Relaxed structures: Al4Hf2C5

In Al4Hf2C5, every Al atom was replaced by Ti or V. Each began in the structure of Al4Hf2C5, and the atoms and the lattice relaxed within its symmetry.

V4Hf2C5 (R-3m), held on the lattice of Al4Hf2C5, relaxed in PBEsol:
{"group": "R-3m", "cell": {"a": 3.311, "c": 40.678}, "sites": [["C", "3b", 0, 0, 0.5], ["C", "6c", 0, 0, 0.2365], ["C", "6c", 0, 0, 0.3608], ["Hf", "6c", 0, 0, 0.1349], ["V", "6c", 0, 0, 0.3103], ["V", "6c", 0, 0, 0.4098]]}
